Relaxed structures: BaVSnF6

One point defect at a time was put into BaVSnF6: F vacancy (site 5 of 6); V interstitial; Sn interstitial. The perfect cell has 27 atoms. Its lattice was held, and the atoms relaxed.

BaVSnF6 (P1), spin-polarized, relaxed in PBEsol:
27
Lattice="-4.3096 5.843 0.069 -5.2108 -2.7106 4.5166 5.3425 2.6526 4.9777" pbc="T T T"
Sn -2.107 3.06 1.526
F -0.502 1.699 2.252
F -4.337 4.622 2.42
V -1.5 0.049 2.946
V -0.855 5.732 3.145
F -2.892 1.449 3.346
F -6.726 4.104 3.442
F 2.063 1.289 3.476
F -1.772 3.944 3.573
Ba -9.355 3.193 4.482
F -5.52 0.534 4.603
Ba -4.401 3.033 4.613
F -0.566 0.375 4.734
Ba 0.553 2.873 4.744
F 0.079 6.058 4.933
F -6.906 2.642 5.838
F -1.952 2.482 5.968
F 3.002 2.322 6.099
Sn -2.364 0.189 6.174
Sn -1.719 5.872 6.373
F -5.068 4.671 6.968
F -4.594 1.752 7.067
F -0.114 4.511 7.099
F 0.36 1.592 7.198
V -1.112 2.861 7.793
F -2.028 1.073 8.22
F -2.503 4.261 8.193

A neutral F vacancy (site 5 of 6) in BaVSnF6 (P1), 27-atom cell, spin-polarized, relaxed in PBEsol:
26
Lattice="-4.3096 5.843 0.069 -5.2108 -2.7106 4.5166 5.3425 2.6526 4.9777" pbc="T T T"
Sn -2.183 3.074 1.515
F -0.477 1.662 2.292
F -4.321 4.589 2.307
V -1.441 -0.028 2.917
V -0.866 5.936 3.035
F -2.835 1.312 3.269
F -1.737 3.983 3.448
F -6.754 4.131 3.462
F 1.936 1.022 3.856
Ba -4.973 -2.448 4.461
F -5.602 0.35 4.531
F -0.439 -0.053 4.641
Ba -4.283 2.869 4.615
Ba 0.572 3.042 4.605
F -0.073 5.905 4.868
F -6.897 2.638 5.794
F -1.934 3.14 5.892
F 3.048 2.303 6.109
Sn -1.802 5.868 6.317
Sn -1.877 -0.131 6.39
F 0.126 1.626 7.015
F -4.614 2.03 7.03
F -0.15 4.547 7.164
V -1.226 2.925 7.731
F -2.57 4.171 8.42
F -2.092 1.263 8.502

A neutral Sn interstitial in BaVSnF6 (P1), 27-atom cell, spin-polarized, relaxed in PBEsol:
28
Lattice="-4.3096 5.843 0.069 -5.2108 -2.7106 4.5166 5.3425 2.6526 4.9777" pbc="T T T"
Sn -2.289 2.938 1.491
F -4.531 4.47 2.011
F -0.545 1.822 2.544
V -1.39 -0.047 2.905
V -1.065 5.647 2.895
F -2.046 3.959 3.399
F -2.839 1.249 3.458
F -6.62 4.069 3.513
F 2.185 1.333 3.622
F -4.289 5.457 4.374
Ba -4.413 2.873 4.547
F -5.657 0.325 4.627
Ba 0.395 8.037 4.602
Ba 0.655 3.141 4.708
F -0.286 5.583 4.743
Sn -3.769 -1.12 5.568
F -6.87 2.351 5.598
Sn -1.516 0.68 5.74
F -2.09 3.319 5.963
F 2.799 2.536 6.247
Sn -2.011 5.658 6.581
F -5.05 4.415 6.707
F -4.777 1.702 6.939
F -0.116 4.459 7.171
F 0.427 1.515 7.647
V -1.141 2.82 7.754
F -2.541 4.227 8.262
F -2.256 1.378 8.555
